Relaxed structures: La3YNi8

One point defect at a time was put into La3YNi8: Ni vacancy (site 1 of 4); Ni vacancy (site 4 of 4). The perfect cell has 36 atoms. Its lattice was held, and the atoms relaxed.

La3YNi8 (Cm), relaxed in r2SCAN:
{"group": "Cm", "cell": {"a": 8.895, "b": 5.136, "c": 8.901, "beta": 109.46}, "sites": [["La", "2a", 0.0003, 0, 0.0008], ["La", "2a", 0.3746, 0.5, 0.6241], ["La", "2a", 0.4998, 0, 0.4995], ["Ni", "2a", 0.1875, 0, 0.5625], ["Ni", "2a", 0.1881, 0.5, 0.0643], ["Ni", "2a", 0.4364, 0.5, 0.3075], ["Ni", "2a", 0.4376, 0, 0.8175], ["Ni", "4b", 0.1856, 0.2491, 0.3075], ["Ni", "4b", 0.1899, 0.2477, 0.8175], ["Y", "2a", 0.3755, 0, 0.1261]]}

La3YNi8 (Cm), relaxed in PBEsol:
{"group": "Cm", "cell": {"a": 8.811, "b": 5.087, "c": 8.813, "beta": 109.47}, "sites": [["La", "2a", 0, 0, 0.9999], ["La", "2a", 0.0001, 0.5, 0.5005], ["La", "2a", 0.3745, 0.5, 0.6235], ["Ni", "2a", 0.1875, 0, 0.5625], ["Ni", "2a", 0.188, 0.5, 0.064], ["Ni", "2a", 0.4367, 0.5, 0.3081], ["Ni", "2a", 0.4376, 0, 0.8171], ["Ni", "4b", 0.1857, 0.249, 0.3081], ["Ni", "4b", 0.1897, 0.248, 0.8171], ["Y", "2a", 0.3755, 0, 0.1264]]}

La3YNi8 (Cm), relaxed in r2SCAN+rVV10:
{"group": "Cm", "cell": {"a": 8.853, "b": 5.111, "c": 8.857, "beta": 109.46}, "sites": [["La", "2a", 0.0002, 0, 0.0006], ["La", "2a", 0.3746, 0.5, 0.624], ["La", "2a", 0.4999, 0, 0.4997], ["Ni", "2a", 0.1875, 0, 0.5625], ["Ni", "2a", 0.1881, 0.5, 0.0642], ["Ni", "2a", 0.4365, 0.5, 0.3077], ["Ni", "2a", 0.4376, 0, 0.8174], ["Ni", "4b", 0.1856, 0.2491, 0.3077], ["Ni", "4b", 0.1899, 0.2478, 0.8174], ["Y", "2a", 0.3755, 0, 0.1262]]}

A neutral Ni vacancy (site 1 of 4) in La3YNi8 (Cm), 36-atom cell, relaxed in r2SCAN:
35
Lattice="-7.7035 -4.4476 0 7.7035 -4.4476 0 2.5678 1.4825 8.3926" pbc="T T T"
La -2.118 -4.188 0.121
La 2.136 -4.2 0.109
La -0.001 -0.498 0.109
Ni -5.135 -2.97 0.507
Ni 5.132 -2.962 0.507
Y 0.001 -6.324 1.025
Y -4.79 -5.73 0.995
Y 4.795 -5.733 1.025
Ni -2.496 -5.918 2.583
Ni 2.499 -5.924 2.576
Ni -6.402 -3.768 2.585
Ni 6.39 -3.769 2.576
Ni -3.805 -3.65 2.583
Ni -1.258 -3.691 2.634
Ni 1.254 -3.704 2.645
Ni 3.808 -3.66 2.585
Ni -0.013 -1.509 2.645
La 2.577 -1.477 4.105
La -0.001 -5.938 4.159
La 5.128 -5.927 4.159
Ni 2.571 -4.491 4.696
Ni -2.536 -4.429 4.695
Ni 7.667 -4.423 4.696
La 2.567 -7.375 5.305
La -0.034 -2.985 5.345
La 5.168 -2.985 5.305
Ni 2.571 -3.008 6.715
Ni 1.248 -0.717 6.715
Ni 3.891 -0.719 6.727
Ni -1.27 -5.169 6.871
Ni 1.297 -5.208 6.878
Ni 3.835 -5.209 6.888
Ni 6.41 -5.169 6.878
Ni -2.543 -2.963 6.871
Ni 7.678 -2.97 6.888

A neutral Ni vacancy (site 1 of 4) in La3YNi8 (Cm), 36-atom cell, relaxed in PBEsol:
35
Lattice="-7.6306 -4.4055 0 7.6306 -4.4055 0 2.5435 1.4685 8.3094" pbc="T T T"
La -2.195 -4.205 0.081
La 2.209 -4.216 0.067
La -0.003 -0.384 0.067
Ni -5.087 -2.942 0.515
Ni 5.083 -2.935 0.515
Y 0.001 -6.175 1.041
Y 4.827 -5.723 1.041
Y 2.806 -1.317 1.005
Ni -2.49 -5.86 2.56
Ni 2.494 -5.867 2.555
Ni -6.351 -3.717 2.561
Ni -1.249 -3.658 2.596
Ni 1.248 -3.671 2.604
Ni 6.34 -3.718 2.555
Ni -3.776 -3.632 2.56
Ni 3.78 -3.642 2.561
Ni -0.011 -1.489 2.604
La 0 -5.879 4.147
La 5.083 -5.872 4.147
La 2.548 -1.466 4.074
Ni -2.512 -4.387 4.654
Ni 2.547 -4.448 4.657
Ni 7.595 -4.382 4.657
La 2.544 -7.324 5.222
La 5.103 -2.946 5.222
La -0.016 -2.946 5.26
Ni 2.545 -2.964 6.664
Ni 1.25 -0.719 6.664
Ni 3.84 -0.72 6.671
Ni 1.287 -5.155 6.813
Ni 3.797 -5.155 6.819
Ni -1.262 -5.119 6.804
Ni 6.353 -5.119 6.813
Ni -2.521 -2.939 6.804
Ni 7.608 -2.945 6.819

A neutral Ni vacancy (site 1 of 4) in La3YNi8 (Cm), 36-atom cell, relaxed in r2SCAN+rVV10:
35
Lattice="-7.6667 -4.4264 0 7.6667 -4.4264 0 2.5556 1.4755 8.3512" pbc="T T T"
La -2.145 -4.189 0.106
La 2.158 -4.199 0.096
La -0.002 -0.458 0.096
Ni -5.111 -2.956 0.508
Ni 5.107 -2.948 0.508
Y 0 -6.258 1.029
Y -4.8 -5.722 1
Y 4.803 -5.724 1.029
Ni -2.49 -5.889 2.571
Ni 2.494 -5.896 2.565
Ni -6.374 -3.744 2.573
Ni -1.252 -3.674 2.61
Ni 1.25 -3.685 2.622
Ni 6.363 -3.745 2.565
Ni -3.79 -3.638 2.571
Ni 3.793 -3.648 2.573
Ni -0.011 -1.502 2.622
La 0 -5.91 4.148
La 5.104 -5.898 4.148
La 2.565 -1.47 4.09
Ni 2.558 -4.468 4.675
Ni -2.523 -4.408 4.673
Ni 7.632 -4.404 4.675
La 2.555 -7.346 5.27
La -0.027 -2.967 5.304
La 5.138 -2.967 5.27
Ni 2.557 -2.989 6.691
Ni 1.246 -0.717 6.691
Ni 3.869 -0.717 6.702
Ni 1.292 -5.184 6.845
Ni -1.263 -5.141 6.838
Ni 6.379 -5.142 6.845
Ni -2.529 -2.95 6.838
Ni 3.815 -5.184 6.854
Ni 7.64 -2.956 6.854

A neutral Ni vacancy (site 4 of 4) in La3YNi8 (Cm), 36-atom cell, relaxed in r2SCAN:
35
Lattice="-7.7035 -4.4476 0 7.7035 -4.4476 0 2.5678 1.4825 8.3926" pbc="T T T"
La 0.011 -0.007 0.034
Ni 2.577 -7.403 0.522
Ni -0.006 -2.991 0.537
Ni 5.241 -3.033 0.578
Y 0.069 -5.878 1.045
Y -2.56 -1.617 1.05
Y 2.513 -1.449 1.131
Ni -3.849 -3.729 2.54
Ni -2.574 -5.923 2.575
Ni 2.581 -5.915 2.552
Ni -6.42 -3.706 2.588
Ni -1.312 -3.728 2.561
Ni 1.284 -3.715 2.579
Ni 3.858 -3.688 2.581
Ni 6.435 -3.68 2.629
Ni -0.016 -1.486 2.603
La 0.078 -5.943 4.187
La 5.11 -5.746 4.203
La 2.457 -1.58 4.252
Ni -2.672 -4.384 4.641
Ni 2.57 -4.429 4.736
Ni -0.003 -0.004 4.743
La -5.114 -2.99 5.195
La -0.188 -3.04 5.211
La 5.181 -2.738 5.288
Ni -2.647 -2.938 6.843
Ni 1.397 -5.239 6.866
Ni 6.434 -5.179 6.863
Ni 3.896 -5.101 6.86
Ni 2.568 -2.988 6.87
Ni 7.802 -3.042 6.88
Ni 1.232 -0.825 6.875
Ni 3.8 -0.688 6.865
La -0.049 -3.164 8.308
La 5.26 -2.868 8.384

A neutral Ni vacancy (site 4 of 4) in La3YNi8 (Cm), 36-atom cell, relaxed in PBEsol:
35
Lattice="-7.6306 -4.4055 0 7.6306 -4.4055 0 2.5435 1.4685 8.3094" pbc="T T T"
La 0.019 -0.006 0.03
Ni 2.551 -7.331 0.518
Ni -0.004 -2.955 0.532
Ni 5.179 -2.994 0.56
Y 0.063 -5.826 1.048
Y -2.543 -1.572 1.034
Y 2.498 -1.44 1.104
Ni 2.548 -5.857 2.537
Ni -3.813 -3.688 2.524
Ni -1.293 -3.686 2.547
Ni 1.267 -8.071 2.569
Ni -2.549 -5.868 2.554
Ni 1.275 -3.678 2.561
Ni 3.819 -3.667 2.555
Ni 6.371 -3.655 2.604
Ni -0.007 -1.468 2.579
La 0.022 -5.869 4.18
La 5.075 -5.77 4.159
La 2.479 -1.529 4.195
Ni -2.631 -4.355 4.625
Ni 2.543 -4.396 4.679
Ni -0.003 -0.001 4.69
La 2.533 -7.345 5.147
La -0.115 -2.985 5.171
La 5.107 -2.801 5.213
Ni 1.366 -5.183 6.801
Ni 3.853 -5.07 6.787
Ni 2.543 -2.955 6.797
Ni 7.713 -2.997 6.809
Ni -2.607 -2.921 6.768
Ni 1.232 -0.802 6.8
Ni -1.26 -0.727 6.789
Ni 3.774 -0.688 6.783
La -0.046 -3.106 8.235
La 5.192 -2.836 8.279

A neutral Ni vacancy (site 4 of 4) in La3YNi8 (Cm), 36-atom cell, relaxed in r2SCAN+rVV10:
35
Lattice="-7.6667 -4.4264 0 7.6667 -4.4264 0 2.5556 1.4755 8.3512" pbc="T T T"
La 0.015 -0.008 0.032
Ni 2.565 -7.366 0.52
Ni -0.006 -2.974 0.534
Ni 5.211 -3.014 0.57
Y 0.067 -5.852 1.046
Y -2.55 -1.598 1.044
Y 2.506 -1.445 1.115
Ni 2.567 -5.886 2.543
Ni -3.831 -3.709 2.531
Ni 1.276 -8.114 2.577
Ni -2.561 -5.896 2.564
Ni -1.304 -3.708 2.552
Ni 1.279 -3.697 2.569
Ni 3.839 -3.675 2.569
Ni 6.403 -3.665 2.615
Ni -0.014 -1.478 2.59
La 0.059 -5.91 4.179
La 5.092 -5.741 4.182
La 2.457 -1.562 4.222
Ni -2.653 -4.367 4.629
Ni 2.557 -4.411 4.709
Ni -0.003 -0.003 4.717
La -5.099 -2.968 5.168
La -0.165 -3.021 5.193
La 5.148 -2.75 5.257
Ni 1.383 -5.212 6.833
Ni 6.403 -5.155 6.827
Ni 3.875 -5.082 6.825
Ni 2.555 -2.972 6.834
Ni 7.759 -3.021 6.845
Ni -2.628 -2.929 6.807
Ni 1.23 -0.816 6.838
Ni 3.787 -0.687 6.826
La -0.049 -3.141 8.272
La 5.23 -2.85 8.336
